Relaxed structures: Mn3Ir

The outermost plane of Mn on both faces of a (0001) film of Mn3Ir was replaced by Mg or Al. The film has 16 atoms in its cell. They relaxed, at the in-plane lattice that an earlier step gave it.

A (0001) film of Mn3Ir, about 8 Å thick, relaxed in PBEsol (VASP):
16
Lattice="5.1146 0 0 -2.5573 4.4294 0 0 0 19.0097" pbc="T T F"
Ir 0 2.953 6.514
Mn 1.224 0.707 6.601
Mn 3.89 0.707 6.601
Mn 2.557 3.016 6.601
Mn 0 1.374 8.443
Mn -1.367 3.742 8.443
Mn 1.367 3.742 8.443
Ir 2.557 1.476 8.538
Ir 0 2.953 10.472
Mn 1.19 0.687 10.567
Mn 3.925 0.687 10.567
Mn 2.557 3.055 10.567
Mn 0 1.414 12.409
Mn -1.333 3.723 12.409
Mn 1.333 3.723 12.409
Ir 2.557 1.476 12.496

A (0001) film of Mn3Ir, about 8 Å thick, with Mg for the outermost Mn, relaxed in PBEsol (VASP):
16
Lattice="5.1146 0 0 -2.5573 4.4294 0 0 0 19.0021" pbc="T T F"
Mg 1.276 0.737 6.032
Mg 3.838 0.737 6.032
Mg 2.557 2.956 6.032
Ir 0 2.953 6.694
Ir 2.557 1.476 8.432
Mn 0 1.323 8.584
Mn -1.411 3.768 8.584
Mn 1.411 3.768 8.584
Mn 1.146 0.662 10.418
Mn 3.969 0.662 10.418
Mn 2.557 3.106 10.418
Ir 0 2.953 10.57
Ir 2.557 1.476 12.308
Mg 0 1.474 12.97
Mg -1.281 3.692 12.97
Mg 1.281 3.692 12.97

A (0001) film of Mn3Ir, about 8 Å thick, with Al for the outermost Mn, relaxed in PBEsol (VASP):
16
Lattice="5.1146 0 0 -2.5573 4.4294 0 0 0 19.0021" pbc="T T F"
Al 1.282 0.74 6.282
Al 3.833 0.74 6.282
Al 2.557 2.949 6.282
Ir 0 2.953 6.471
Ir 2.557 1.476 8.509
Mn 0 1.355 8.563
Mn -1.384 3.752 8.563
Mn 1.384 3.752 8.563
Mn 1.174 0.678 10.439
Mn 3.941 0.678 10.439
Mn 2.557 3.074 10.439
Ir 0 2.953 10.493
Ir 2.557 1.476 12.531
Al 0 1.48 12.72
Al -1.276 3.689 12.72
Al 1.276 3.689 12.72
